Ba2TaNbO6 (Fm-3m)

Ba2TaNbO6 was modelled from BaNbO3 (Pm-3m) by replacing 50% of the Nb by Ta in an ordered pattern.

Method
We optimised the atoms and lattice with plane-wave r2SCAN in VASP, keeping the symmetry. For comparison we relaxed it with the machine-learned potential PET-OMAD-S.

Computing times, on virtual CPUs of a shared Intel Xeon server
Method | k-points | One run
r2SCAN (VASP) | 8×8×8 | not given
TPSS (VASP) | 8×8×8 | not given
rMS-RPBEl (VASP) | 8×8×8 | not given
HSE06 (VASP) | 8×8×8 | not given
PET-OMAD-S | n/a | under 1 s on 1 CPU
PBEsol+DMFT (w2dynamics) | 12×12×12 | 14 min on 8 CPUs
One run is the wall time to compute the 10-atom cell from scratch, at fixed geometry with those k-points, plus any analysis of its bands, orbitals and charges, which differs between methods. HSE06 (VASP) takes its exact exchange from every second k-point along each axis. DMFT's k-points and times are for primitive cells, which can have fewer atoms, and one run covers its bands and all the iterations of its loop.

The thermal expansion is from quasi-harmonic theory to first order, for the perfect crystal. Against 74 measured crystals, r2SCAN's mean coefficient was typically 10% off, and one time in ten 30% or more. PBEsol's was no worse, at 9% and 21%. The phonons were computed in supercells, with k-meshes of their own and a smearing of 0.3 eV. The learned potential's expansion is only a rough guide: typically 10% off PBEsol's, and at times a third or more. A metal's electrons add a small part, which the learned potential leaves out. The heat capacity is that of harmonic phonons and any free electrons at the static lattice, with the work of expansion. Against 65 measured crystals, the heat capacity in r2SCAN or PBEsol was typically 1.5% off, and one time in ten 5% or more.

Structure
Cubic, Fm-3m (No. 225), with a = 8.199 Å
O 24e (0, 0, 0.248)
Ta 4a (0, 0, 0)
Nb 4b (0, 0, 1/2)
Ba 8c (1/4, 1/4, 1/4)

Properties
Formation energy (eV/atom): r2SCAN gives −3.184
Volume per atom (Å³): r2SCAN gives 13.78, PET-OMAD-S gives 13.57
Mean linear thermal expansion coefficient at 300 K (10⁻⁶/K): r2SCAN gives 6.65, PET-OMAD-S gives 6.52
Heat capacity at constant pressure at 300 K (J/(K·mol of atoms)): r2SCAN gives 20.7, PET-OMAD-S gives 20.6

It has no band gap in r2SCAN, and the states at the Fermi level are mainly Nb d and Ta d. It has none in HSE06 either. Dynamical mean-field theory (PBEsol+DMFT in w2dynamics; U = 3.1 eV and J = 0.48 eV on Nb d; a static U of 8 eV on O p) describes the paramagnet at 600 K. Such results depend on U and J, and some true Mott insulators stay metals. The paramagnet is a Fermi liquid. It has a mass enhancement of 1.3 and no large unscreened d moment.

Stability
At 0 K, r2SCAN finds no imaginary vibration at the zone centre. Its r2SCAN energy of mixing from BaNbO3 and BaTaO3 in the Pm-3m structure is −8 meV/atom.